Crystal record: FeCo3S2Se2 (Cmm2)

This crystal was built from FeNi3S2Se2 (Cmm2) by replacing Ni by Co.

We optimised the atoms and lattice with plane-wave PBEsol in Quantum ESPRESSO, keeping the symmetry. For comparison we relaxed it with the machine-learned potential MACE-MPA-0 and optPBE-vdW (VASP).

Computing times, on virtual CPUs of a shared Intel Xeon server
Method | k-points | One run
PBEsol (Quantum ESPRESSO) | 7×7×7 | 2.5 min on 8 CPUs
optPBE-vdW (VASP) | 7×7×7 | not given
r2SCAN (GPAW) | 7×7×7 | not given
MACE-MPA-0 | n/a | under 1 s on 1 CPU
PBEsol+DMFT (w2dynamics) | 8×8×8 | not given
One run is the wall time to compute the 8-atom cell from scratch, at fixed geometry with those k-points, plus any analysis of its bands, orbitals and charges, which differs between methods. DMFT's k-points and times are for primitive cells, which can have fewer atoms, and one run covers its bands and all the iterations of its loop.

The properties listed below are for a state with no moment on Co or Fe. The formation energy's elemental references include the S8 molecule. optPBE-vdW is a nonlocal van der Waals functional whose exchange was fitted to molecular dimers. The density of states is a broadened average over interpolated bands, and can be 20% or more from the value at the Fermi level itself.

The crystal is orthorhombic (Cmm2). Its primitive cell in POSCAR format:
FeCo3S2Se2
1.0
3.6528 -3.4976 0
3.6528 3.4976 0
0 0 5.0617
S Fe Co Se
2 1 3 2
Direct
0.7538 0.2462 0.2479
0.2462 0.7538 0.2479
0 0 0.4973
0 0 0.0021
0 0.5 0.4615
0.5 0 0.4615
0.2588 0.2588 0.7494
0.7412 0.7412 0.7494

Method | Formation energy (eV/atom) | Volume per atom (Å³) | Bulk modulus (GPa) | Density of states at E_F (states/eV per atom)
PBEsol | −0.374 | 16.17 | n/a | 0.92
MACE-MPA-0 | −0.351 | 16.88 | 66 | n/a
optPBE-vdW | −0.370 | 17.39 | n/a | 1.05

It has no band gap in PBEsol. Dynamical mean-field theory (PBEsol+DMFT in w2dynamics; U = 7.3 eV and J = 0.88 eV on Co d; U = 6.6 eV and J = 0.82 eV on Fe d; a static U of 3 eV on S p and 3 eV on Se p) describes the paramagnet at 600 K. Such results depend on U and J, and some true Mott insulators stay metals. The paramagnet is a Fermi liquid. It has a mass enhancement of 1.4 and no large unscreened d moment.

At 0 K, MACE-MPA-0 finds no imaginary vibration in a supercell of 64 atoms.